Relaxed structures: KBa4Sb3O

In KBa4Sb3O, every Sb atom was replaced by P or Bi. Each began in the structure of KBa4Sb3O, and the atoms and the lattice relaxed within its symmetry.

KBa4Sb3O (I4/mcm), relaxed in PBE:
{"group": "I4/mcm", "cell": {"a": 8.933, "c": 16.736}, "sites": [["Ba", "16l", 0.157, 0.343, 0.1545], ["K", "4c", 0, 0, 0], ["O", "4b", 0, 0.5, 0.25], ["Sb", "4a", 0, 0, 0.25], ["Sb", "8h", 0.1157, 0.3843, 0.5]]}

KBa4Sb3O (I4/mcm), relaxed in r2SCAN+D3(BJ)-ATM:
{"group": "I4/mcm", "cell": {"a": 8.849, "c": 16.582}, "sites": [["Ba", "16l", 0.1587, 0.3413, 0.1545], ["K", "4c", 0, 0, 0], ["O", "4b", 0, 0.5, 0.25], ["Sb", "4a", 0, 0, 0.25], ["Sb", "8h", 0.1156, 0.3844, 0.5]]}

KBa4P3O (I4/mcm), relaxed in r2SCAN+D3(BJ)-ATM:
{"group": "I4/mcm", "cell": {"a": 8.179, "c": 15.672}, "sites": [["Ba", "16l", 0.1698, 0.3302, 0.3507], ["K", "4c", 0, 0, 0], ["O", "4b", 0, 0.5, 0.25], ["P", "4a", 0, 0, 0.25], ["P", "8h", 0.0985, 0.4015, 0]]}

KBa4Bi3O (I4/mcm), relaxed in PBE:
{"group": "I4/mcm", "cell": {"a": 9.102, "c": 16.929}, "sites": [["Ba", "16l", 0.1541, 0.3459, 0.1556], ["Bi", "4a", 0, 0, 0.25], ["Bi", "8h", 0.1205, 0.3795, 0.5], ["K", "4c", 0, 0, 0], ["O", "4b", 0, 0.5, 0.25]]}

KBa4Bi3O (I4/mcm), relaxed in r2SCAN+D3(BJ)-ATM:
{"group": "I4/mcm", "cell": {"a": 8.998, "c": 16.752}, "sites": [["Ba", "16l", 0.156, 0.344, 0.1555], ["Bi", "4a", 0, 0, 0.25], ["Bi", "8h", 0.1205, 0.3795, 0.5], ["K", "4c", 0, 0, 0], ["O", "4b", 0, 0.5, 0.25]]}

KBa4Bi3O (I4/mcm), held on the lattice of KBa4Sb3O, relaxed in PBE:
{"group": "I4/mcm", "cell": {"a": 8.933, "c": 16.735}, "sites": [["Ba", "16l", 0.1567, 0.3433, 0.1553], ["Bi", "4a", 0, 0, 0.25], ["Bi", "8h", 0.1218, 0.3782, 0.5], ["K", "4c", 0, 0, 0], ["O", "4b", 0, 0.5, 0.25]]}

KBa4Bi3O (I4/mcm), held on the lattice of KBa4Sb3O, relaxed in r2SCAN+D3(BJ)-ATM:
{"group": "I4/mcm", "cell": {"a": 8.849, "c": 16.583}, "sites": [["Ba", "16l", 0.1583, 0.3417, 0.1552], ["Bi", "4a", 0, 0, 0.25], ["Bi", "8h", 0.1216, 0.3784, 0.5], ["K", "4c", 0, 0, 0], ["O", "4b", 0, 0.5, 0.25]]}
